Crystal record: Na5Cl3Br2 (Immm)

Na5Cl3Br2 was built from K5Cl3Br2 (Immm; itself made from KCl by substitution) by replacing K by Na.

Structure relaxed by PBEsol in the program VASP. Also run on that structure: the hybrid HSE06@PBE (GPAW). Relaxed separately: the machine-learned potential PET-OMat-S.

Computing times, on virtual CPUs of a shared server
Method | k-points | One run
PBEsol (VASP) | 7×7×7 | not given
HSE06@PBE (GPAW) | 4×4×4 | 25 min on 4 CPUs
PET-OMat-S | n/a | under 1 s on 1 CPU
One run is the wall time to compute the 10-atom cell from scratch, at fixed geometry with those k-points, plus any analysis of its bands, orbitals and charges, which differs between methods.

The formation energy's elemental references include the Br2 molecule.

data_Na5Cl3Br2
_symmetry_space_group_name_H-M 'Immm'
_symmetry_Int_Tables_number 71
_cell_length_a 4.041
_cell_length_b 5.743
_cell_length_c 20.281
_cell_angle_alpha 90
_cell_angle_beta 90
_cell_angle_gamma 90
loop_
_atom_site_label
_atom_site_fract_x
_atom_site_fract_y
_atom_site_fract_z
Cl1 0.5 0 0.0962
Cl2 0 0.5 0
Na1 0 0 0.4049
Na2 0 0 0
Na3 0 0 0.1935
Br1 0 0.5 0.1991

Property | Method and value
Band gap (eV) | PBEsol gives 4.21, HSE06@PBE gives 5.49
Formation energy (eV/atom) | PBEsol gives −1.767, PET-OMat-S gives −1.844
Volume per atom (Å³) | PBEsol gives 23.53, PET-OMat-S gives 24.89
Bulk modulus (GPa) | PET-OMat-S gives 22
Harmonic-mean electron mass (m_e) | PBEsol gives 0.352
Harmonic-mean hole mass (m_e) | PBEsol gives 1.26

In PBEsol the gap is direct; the valence edge is mainly Br p; the conduction edge is mainly Na s, Cl s and Br s.

At 0 K, PET-OMat-S finds no imaginary vibration in a supercell of 80 atoms.